Relaxed structures: Li2Pd3SO8

In Li2Pd3SO8, every O atom was replaced by C, N or Se. Each began in the structure of Li2Pd3SO8, and the atoms and the lattice relaxed within its symmetry.

Li2Pd3SC8 (R-3m), held on the lattice of Li2Pd3SO8, relaxed in PBE:
{"group": "R-3m", "cell": {"a": 5.979, "c": 15.45}, "sites": [["C", "6c", 0, 0, 0.2575], ["C", "18h", 0.0818, 0.5409, 0.2446], ["Li", "6c", 0, 0, 0.1165], ["Pd", "9e", 0, 0.5, 0], ["S", "3b", 0, 0, 0.5]]}
